MoNbAg2Al4 (Pmm2)

This crystal was modelled from TaNbAg2Al4 (Pmm2; itself made from TaNbAl6 by substitution) by replacing Ta by Mo.

Method
The geometry is from PBEsol (VASP, 450 eV cutoff) under symmetry constraints. Values from the machine-learned potential PET-MAD-S 1.6 follow a separate relaxation.

Computing times, on virtual CPUs of a shared server
Method | k-points | One run
PBEsol (VASP) | 9×9×4 | 83 s on 6 CPUs
rSCAN (VASP) | 9×9×4 | 2.2 min on 8 CPUs
PET-MAD-S 1.6 | n/a | under 1 s on 1 CPU
One run is the wall time to compute the 8-atom cell from scratch, at fixed geometry with those k-points, plus any analysis of its bands, orbitals and charges, which differs between methods.

The density of states is a broadened average over interpolated bands, and can be 20% or more from the value at the Fermi level itself.

Properties
Formation energy (eV/atom): PBEsol gives −0.016, PET-MAD-S 1.6 gives −0.042
Volume per atom (Å³): PBEsol gives 15.91, PET-MAD-S 1.6 gives 15.99
Bulk modulus (GPa): PET-MAD-S 1.6 gives 137
Density of states at E_F (states/eV per atom): PBEsol gives 0.60

It has no band gap in PBEsol, and the states at the Fermi level are mainly Mo d and Nb d.

Stability
At 0 K, PET-MAD-S 1.6 finds no imaginary vibration in a supercell of 32 atoms.

Structure
The crystal is orthorhombic (Pmm2). Its primitive cell in JSON:
{"lattice_angstrom": [[3.8476, 0.0, 0.0], [0.0, 3.9235, 0.0], [0.0, 0.0, 8.4335]], "species": ["Al", "Al", "Al", "Al", "Nb", "Ag", "Ag", "Mo"], "fractional": [[0.5, 0.5, 0.0099], [0.0, 0.5, 0.266], [0.5, 0.0, 0.7368], [0.0, 0.5, 0.7388], [0.0, 0.0, 0.9939], [0.0, 0.0, 0.4918], [0.5, 0.0, 0.2542], [0.5, 0.5, 0.5087]]}